Relaxed structures: FePtNi6

Biaxial strain was applied to FePtNi6 in the (001) plane. Positive strain is tensile. The atoms and the rest of the lattice relaxed, so that the only stress is the imposed one.

FePtNi6 (P4/mmm), +1.5% biaxial strain in the (001) plane, spin-polarized, relaxed in PBEsol (VASP):
{"group": "P4/mmm", "cell": {"a": 3.603, "c": 6.938}, "sites": [["Fe", "1a", 0, 0, 0], ["Ni", "1c", 0.5, 0.5, 0], ["Ni", "1d", 0.5, 0.5, 0.5], ["Ni", "4i", 0, 0.5, 0.2388], ["Pt", "1b", 0, 0, 0.5]]}

FePtNi6 (P4/mmm), +3% biaxial strain in the (001) plane, spin-polarized, relaxed in PBEsol (VASP):
{"group": "P4/mmm", "cell": {"a": 3.656, "c": 6.802}, "sites": [["Fe", "1a", 0, 0, 0], ["Ni", "1c", 0.5, 0.5, 0], ["Ni", "1d", 0.5, 0.5, 0.5], ["Ni", "4i", 0, 0.5, 0.2385], ["Pt", "1b", 0, 0, 0.5]]}

FePtNi6 (P4/mmm), +4.5% biaxial strain in the (001) plane, spin-polarized, relaxed in PBEsol (VASP):
{"group": "P4/mmm", "cell": {"a": 3.71, "c": 6.656}, "sites": [["Fe", "1a", 0, 0, 0], ["Ni", "1c", 0.5, 0.5, 0], ["Ni", "1d", 0.5, 0.5, 0.5], ["Ni", "4i", 0, 0.5, 0.238], ["Pt", "1b", 0, 0, 0.5]]}

FePtNi6 (P4/mmm), +4.5% biaxial strain in the (001) plane, other dimensions held, spin-polarized, relaxed in PBEsol (VASP):
{"group": "P4/mmm", "cell": {"a": 3.71, "c": 7.066}, "sites": [["Fe", "1a", 0, 0, 0], ["Ni", "1c", 0.5, 0.5, 0], ["Ni", "1d", 0.5, 0.5, 0.5], ["Ni", "4i", 0, 0.5, 0.2396], ["Pt", "1b", 0, 0, 0.5]]}
